Relaxed structures: NbS2

In a sheet of NbS2, a fraction x of the S atoms was replaced by Se. Every composition used one cell of 12 atoms with 8 of these sites, and the atoms and the in-plane lattice relaxed.

A sheet of Nb4Se3S5, relaxed in PBEsol (GPAW):
12
Lattice="6.6907 0 0 -3.3454 5.7823 0 0 0 16.1817" pbc="T T F"
Se -0.002 1.929 6.387
Se 3.348 1.929 6.387
S 1.673 4.816 6.542
S -1.673 4.813 6.615
Nb 5.018 0.923 8.105
Nb 1.673 0.963 8.116
Nb 0.035 3.879 8.11
Nb 3.31 3.879 8.11
S -0.008 1.931 9.603
S 3.353 1.931 9.603
S 1.673 4.817 9.675
Se -1.673 4.812 9.837

A sheet of Nb4Se5S3, relaxed in PBEsol (GPAW):
12
Lattice="6.7595 0 0 -3.3798 5.8397 0 0 0 16.2259" pbc="T T F"
Se -0.007 1.943 6.399
Se 3.387 1.943 6.399
Se -1.69 4.868 6.5
S 1.69 4.876 6.619
Nb 1.69 1.046 8.143
Nb 5.07 0.968 8.126
Nb 0.067 3.863 8.131
Nb 3.313 3.863 8.131
S -0.016 1.938 9.632
S 3.396 1.938 9.632
Se -1.69 4.863 9.771
Se 1.69 4.877 9.871

A sheet of Nb2Se3S, relaxed in PBEsol (GPAW):
12
Lattice="6.7652 0 0 -3.3826 5.8825 0 0 0 16.2481" pbc="T T F"
Se 3.383 1.955 6.386
Se -1.691 4.91 6.468
Se 1.691 4.91 6.468
S 0 1.953 6.615
Nb 1.691 1.035 8.124
Nb 5.074 1.035 8.124
Nb 0 3.864 8.119
Nb 3.383 3.864 8.129
S 3.383 1.953 9.633
Se -1.692 4.91 9.78
Se 1.692 4.91 9.78
Se 0 1.955 9.863
